Relaxed structures: Al4Se3S

The amount of Sn in Al4Se3S was varied, by putting it in place of one Al atom (site 4 of 4) in cells of 32 and 8 atoms. In each cell the atoms and the lattice relaxed.

Sn substituting for Al (site 4 of 4) in Al4Se3S (P3m1), 6.25% Sn, spin-polarized, relaxed in PBE+D3(BJ) (GPAW):
{"group": "P3m1", "cell": {"a": 7.379, "c": 16.144}, "sites": [["Al", "1a", 0, 0, 0.6453], ["Al", "1c", "2/3", "1/3", 0.1735], ["Al", "1c", "2/3", "1/3", 0.3321], ["Al", "3d", 0.1665, 0.333, 0.1738], ["Al", "3d", 0.1669, 0.3337, 0.3324], ["Al", "3d", 0.5009, 0.0019, 0.8256], ["Al", "3d", 0.5021, 0.0043, 0.6676], ["S", "1c", "2/3", "1/3", 0.6034], ["S", "3d", 0.1705, 0.341, 0.6012], ["Se", "1a", 0, 0, 0.0994], ["Se", "1a", 0, 0, 0.4065], ["Se", "1c", "2/3", "1/3", 0.9008], ["Se", "3d", 0.0003, 0.5001, 0.0996], ["Se", "3d", 0.1705, 0.3409, 0.9028], ["Se", "3d", 0.5002, 0.0003, 0.4064], ["Sn", "1a", 0, 0, 0.8111]]}

Sn substituting for Al (site 4 of 4) in Al4Se3S (P3m1), 25% Sn, relaxed in PBE+D3(BJ) (GPAW):
8
Lattice="-1.8447 3.1952 0 -1.8447 -3.1952 0 0 0 16.3025" pbc="T T T"
Se -1.845 1.065 1.662
Al 0 0 2.859
Al 0 0 5.417
Se -1.845 1.065 6.616
S 0 0 9.739
Al -1.845 1.065 10.691
Sn -1.845 1.065 13.303
Se 0 0 14.923
